Relaxed structures: TiSi

The amount of Zn in strained TiSi was varied, by putting it in place of one Si atom in cells of 32, 16 and 8 atoms. In each cell the atoms and the lattice normal to the strained plane relaxed.

TiSi (Pnma), under +2.4% of biaxial strain in the (100) plane, relaxed in PBE (VASP):
{"group": "Pnma", "cell": {"a": 6.399, "b": 3.738, "c": 5.131}, "sites": [["Si", "4c", 0.0451, 0.25, 0.6432], ["Ti", "4c", 0.1723, 0.25, 0.1286]]}

Zn substituting for Si in TiSi (Pnma), under +2.4% of biaxial strain in the (100) plane, 6.25% Zn, relaxed in PBE (VASP):
32
Lattice="0 5.1267 -6.4149 0 5.1352 6.4217 7.4759 5.131 0.0034" pbc="T T T"
Si 2.807 6.957 -6.123
Ti 6.541 9.599 -5.316
Ti 0.923 7.042 -4.319
Ti 4.629 7.056 -4.32
Si 0.934 4.402 -3.498
Si 4.673 9.533 -3.495
Si 2.794 5.861 -2.924
Si 6.541 10.993 -2.93
Ti 2.808 8.351 -2.101
Ti 6.541 8.416 -2.081
Ti 0.919 5.789 -1.104
Ti 4.618 5.776 -1.075
Ti 4.688 10.92 -1.101
Si 0.939 3.295 -0.289
Si 0.93 8.42 -0.287
Si 4.668 8.426 -0.286
Si 6.541 6.944 0.248
Si 2.8 6.961 0.296
Si 6.541 12.075 0.346
Ti 2.8 4.469 1.11
Ti 2.806 9.6 1.113
Ti 6.541 9.57 1.086
Ti 4.684 7.046 2.1
Ti 0.978 7.061 2.098
Si 0.92 4.421 2.943
Si 4.687 9.552 2.946
Si 2.813 5.865 3.494
Zn 6.541 11.025 3.516
Ti 6.541 8.306 4.321
Ti 2.799 8.355 4.318
Ti 0.989 5.78 5.343
Si 4.677 8.424 6.131

Zn substituting for Si in TiSi (Pnma), under +2.4% of biaxial strain in the (100) plane, 12.5% Zn, relaxed in PBE (VASP):
16
Lattice="-3.738 -5.131 -0.0057 3.738 -5.131 -0.0057 0 0.0072 6.4489" pbc="T T T"
Si -0.934 -8.44 0.284
Si -0.934 -3.327 0.29
Ti -0.934 -5.823 1.067
Ti 2.803 -5.797 1.119
Ti 0.904 -8.326 2.08
Ti 0.965 -3.195 2.085
Si -2.783 -5.833 2.944
Si 0.914 -5.833 2.944
Zn -0.934 -4.366 3.511
Si 2.803 -4.401 3.484
Ti -0.934 -7.094 4.331
Ti -0.934 -1.837 4.355
Ti -2.852 -4.479 5.352
Ti 0.983 -4.479 5.352
Si 0.939 -6.97 6.146
Si 0.93 -1.839 6.152

Zn substituting for Si in TiSi (Pnma), under +2.4% of biaxial strain in the (100) plane, 25% Zn, relaxed in PBE (VASP):
8
Lattice="-3.738 0 0 0 -5.131 -0.0065 0 0.0081 6.5074" pbc="T T T"
Si -0.934 -3.334 0.295
Ti -0.934 -0.7 1.106
Ti -2.803 -3.17 2.077
Si -2.803 -0.691 2.989
Zn -0.934 -4.371 3.512
Ti -0.934 -1.892 4.403
Ti -2.803 -4.486 5.414
Si -2.803 -1.848 6.208
